Crystal record: Ni7Ru (Im-3m)

This crystal was derived from Fe (Im-3m) by replacing 12.5% of the Fe by Ru in an ordered pattern, then replacing Fe by Ni.

Method
GPAW relaxed the cell in PBEsol, with GPAW's PBE PAW data sets, plane waves to 650 eV, Gaussian smearing of 0.1 eV. A copy was also relaxed with the machine-learned potential SevenNet-l3i5 and LDA (VASP).

Computing times, on virtual CPUs of a shared server
Method | k-points | One run
PBEsol (GPAW) | 9×9×9 | 2.6 min on 8 CPUs
LDA (VASP) | 9×9×9 | not given
SevenNet-l3i5 | n/a | under 1 s on 1 CPU
One run is the wall time to compute the 8-atom cell from scratch, at fixed geometry with those k-points, plus any analysis of its bands, orbitals and charges, which differs between methods.

A machine-learned potential finds that this structure, once disturbed, distorts and gains at least 87 meV per atom. The density of states is a broadened average over interpolated bands, and can be 20% or more from the value at the Fermi level itself. Bulk Ni7Ru was computed with parallel spins. At its relaxed geometry under PBEsol, one antiparallel start ends within 15 meV per magnetic atom, so the true order is left open.

Structure
data_Ni7Ru
_symmetry_space_group_name_H-M 'Im-3m'
_symmetry_Int_Tables_number 229
_cell_length_a 5.597
_cell_length_b 5.597
_cell_length_c 5.597
_cell_angle_alpha 90
_cell_angle_beta 90
_cell_angle_gamma 90
loop_
_atom_site_label
_atom_site_fract_x
_atom_site_fract_y
_atom_site_fract_z
Ru1 0 0 0
Ni1 0.25 0.25 0.25
Ni2 0 0 0.5

Properties
Formation energy (eV/atom): PBEsol gives 0.190, SevenNet-l3i5 gives 0.125
Spin moment per atom (μB): PBEsol gives 0.49, LDA gives 0.00
Volume per atom (Å³): PBEsol gives 10.96, SevenNet-l3i5 gives 11.18
Density of states at E_F (states/eV per atom): PBEsol gives 1.74, LDA gives 1.78

It has no band gap in PBEsol, and the states at the Fermi level are mainly Ni d. In VASP, PBEsol gives a spin moment per atom of 0.43 μB.

Stability
At 0 K, SevenNet-l3i5 finds it unstable against strain. In PBEsol it is unstable against its elements.